Relaxed structures: BaCuP

Films of BaCuP with (11-20) faces were cut to different thicknesses. Each has the bulk's composition, and bare surfaces. Indices refer to the conventional cell of the ordered crystal (P63/mmc). The in-plane lattice was held at the bulk's, and all atoms relaxed.

The (11-20) surface of BaCuP (P63/mmc), 4.1 Å film, relaxed in LDA (GPAW):
12
Lattice="9.123 0 0 0 7.0774 0 0 0 15.045" pbc="T T F"
Ba 0 3.539 6.337
Ba 4.562 3.539 6.337
P 2.281 1.173 6.562
P 6.842 5.905 6.562
Cu 6.842 0.959 6.849
Cu 2.281 6.118 6.849
Cu 2.281 2.579 8.196
Cu 6.842 4.498 8.196
P 6.842 2.366 8.483
P 2.281 4.711 8.483
Ba 0 0 8.708
Ba 4.562 0 8.708

The (11-20) surface of BaCuP (P63/mmc), 6.1 Å film, relaxed in LDA (GPAW):
18
Lattice="9.123 0 0 0 7.0774 0 0 0 17.0899" pbc="T T F"
Ba 0 3.539 6.341
Ba 4.562 3.539 6.341
P 2.281 1.289 6.483
P 6.842 5.788 6.483
Cu 6.842 0.887 6.94
Cu 2.281 6.19 6.94
Ba 0 0 8.545
Ba 4.562 0 8.545
Cu 2.281 2.294 8.545
P 6.842 2.519 8.545
P 2.281 4.559 8.545
Cu 6.842 4.783 8.545
Cu 6.842 0.887 10.15
Cu 2.281 6.19 10.15
P 2.281 1.289 10.606
P 6.842 5.788 10.606
Ba 0 3.539 10.749
Ba 4.562 3.539 10.749

The (11-20) surface of BaCuP (P63/mmc), 8.2 Å film, relaxed in LDA (GPAW):
24
Lattice="9.123 0 0 0 7.0774 0 0 0 19.1349" pbc="T T F"
Ba 0 3.539 6.31
Ba 4.562 3.539 6.31
P 2.281 1.299 6.576
P 6.842 5.778 6.576
Cu 6.842 0.884 6.877
Cu 2.281 6.194 6.877
P 6.842 2.436 8.476
P 2.281 4.642 8.476
Ba 0 0 8.586
Ba 4.562 0 8.586
Cu 2.281 2.344 8.591
Cu 6.842 4.733 8.591
Cu 6.842 1.195 10.544
Ba 0 3.539 10.549
Ba 4.562 3.539 10.549
Cu 2.281 5.883 10.544
P 2.281 1.103 10.659
P 6.842 5.974 10.659
Cu 2.281 2.655 12.258
Cu 6.842 4.423 12.258
P 6.842 2.24 12.559
P 2.281 4.838 12.559
Ba 0 0 12.824
Ba 4.562 0 12.824
